Relaxed structures: Ti2NbAlC2

In Ti2NbAlC2, every Nb atom was replaced by V, Mo or Ta. Each began in the structure of Ti2NbAlC2, and the atoms and the lattice relaxed within its symmetry.

Ti2NbAlC2 (P3m1), relaxed in r2SCAN:
{"group": "P3m1", "cell": {"a": 3.097, "c": 18.702}, "sites": [["Al", "1a", 0, 0, 0.2496], ["Al", "1a", 0, 0, 0.7488], ["C", "1b", "1/3", "2/3", 0.0722], ["C", "1b", "1/3", "2/3", 0.4345], ["C", "1c", "2/3", "1/3", 0.5711], ["C", "1c", "2/3", "1/3", 0.9265], ["Nb", "1a", 0, 0, 0.9995], ["Nb", "1c", "2/3", "1/3", 0.3703], ["Ti", "1a", 0, 0, 0.5009], ["Ti", "1b", "1/3", "2/3", 0.6276], ["Ti", "1b", "1/3", "2/3", 0.8693], ["Ti", "1c", "2/3", "1/3", 0.1297]]}

Ti2NbAlC2 (P3m1), relaxed in PBEsol:
{"group": "P3m1", "cell": {"a": 3.081, "c": 18.556}, "sites": [["Al", "1a", 0, 0, 0.2494], ["Al", "1a", 0, 0, 0.7488], ["C", "1b", "1/3", "2/3", 0.072], ["C", "1b", "1/3", "2/3", 0.4348], ["C", "1c", "2/3", "1/3", 0.5709], ["C", "1c", "2/3", "1/3", 0.9266], ["Nb", "1a", 0, 0, 0.9995], ["Nb", "1c", "2/3", "1/3", 0.3709], ["Ti", "1a", 0, 0, 0.5011], ["Ti", "1b", "1/3", "2/3", 0.6273], ["Ti", "1b", "1/3", "2/3", 0.8695], ["Ti", "1c", "2/3", "1/3", 0.1294]]}

Ti2VAlC2 (P3m1), relaxed in PBEsol:
{"group": "P3m1", "cell": {"a": 3.005, "c": 18.136}, "sites": [["Al", "1a", 0, 0, 0.2524], ["Al", "1a", 0, 0, 0.7521], ["C", "1b", "1/3", "2/3", 0.0675], ["C", "1b", "1/3", "2/3", 0.425], ["C", "1c", "2/3", "1/3", 0.5669], ["C", "1c", "2/3", "1/3", 0.9369], ["Ti", "1a", 0, 0, 0.4959], ["Ti", "1b", "1/3", "2/3", 0.6266], ["Ti", "1b", "1/3", "2/3", 0.8772], ["Ti", "1c", "2/3", "1/3", 0.1275], ["V", "1a", 0, 0, 0.0024], ["V", "1c", "2/3", "1/3", 0.3697]]}

Ti2MoAlC2 (P3m1), relaxed in PBEsol:
{"group": "P3m1", "cell": {"a": 3.037, "c": 18.373}, "sites": [["Al", "1a", 0, 0, 0.252], ["Al", "1a", 0, 0, 0.7497], ["C", "1b", "1/3", "2/3", 0.0712], ["C", "1b", "1/3", "2/3", 0.4308], ["C", "1c", "2/3", "1/3", 0.5686], ["C", "1c", "2/3", "1/3", 0.9304], ["Mo", "1a", 0, 0, 0.0011], ["Mo", "1c", "2/3", "1/3", 0.3689], ["Ti", "1a", 0, 0, 0.4974], ["Ti", "1b", "1/3", "2/3", 0.6273], ["Ti", "1b", "1/3", "2/3", 0.8725], ["Ti", "1c", "2/3", "1/3", 0.13]]}

Ti2TaAlC2 (P3m1), relaxed in PBEsol:
{"group": "P3m1", "cell": {"a": 3.077, "c": 18.524}, "sites": [["Al", "1a", 0, 0, 0.2492], ["Al", "1a", 0, 0, 0.749], ["C", "1b", "1/3", "2/3", 0.0715], ["C", "1b", "1/3", "2/3", 0.4342], ["C", "1c", "2/3", "1/3", 0.5707], ["C", "1c", "2/3", "1/3", 0.9276], ["Ta", "1a", 0, 0, 0.9997], ["Ta", "1c", "2/3", "1/3", 0.3704], ["Ti", "1a", 0, 0, 0.5009], ["Ti", "1b", "1/3", "2/3", 0.6274], ["Ti", "1b", "1/3", "2/3", 0.8696], ["Ti", "1c", "2/3", "1/3", 0.1299]]}

Ti2VAlC2 (P3m1), held on the lattice of Ti2NbAlC2, relaxed in r2SCAN:
{"group": "P3m1", "cell": {"a": 3.097, "c": 18.702}, "sites": [["Al", "1a", 0, 0, 0.2531], ["Al", "1a", 0, 0, 0.7522], ["C", "1b", "1/3", "2/3", 0.0669], ["C", "1b", "1/3", "2/3", 0.4254], ["C", "1c", "2/3", "1/3", 0.5663], ["C", "1c", "2/3", "1/3", 0.9374], ["Ti", "1a", 0, 0, 0.4956], ["Ti", "1b", "1/3", "2/3", 0.6238], ["Ti", "1b", "1/3", "2/3", 0.8802], ["Ti", "1c", "2/3", "1/3", 0.1246], ["V", "1a", 0, 0, 0.0025], ["V", "1c", "2/3", "1/3", 0.3721]]}

Ti2VAlC2 (P3m1), held on the lattice of Ti2NbAlC2, relaxed in PBEsol:
{"group": "P3m1", "cell": {"a": 3.081, "c": 18.556}, "sites": [["Al", "1a", 0, 0, 0.253], ["Al", "1a", 0, 0, 0.7521], ["C", "1b", "1/3", "2/3", 0.0667], ["C", "1b", "1/3", "2/3", 0.4258], ["C", "1c", "2/3", "1/3", 0.5659], ["C", "1c", "2/3", "1/3", 0.9378], ["Ti", "1a", 0, 0, 0.4955], ["Ti", "1b", "1/3", "2/3", 0.6234], ["Ti", "1b", "1/3", "2/3", 0.8803], ["Ti", "1c", "2/3", "1/3", 0.1245], ["V", "1a", 0, 0, 0.0025], ["V", "1c", "2/3", "1/3", 0.3725]]}
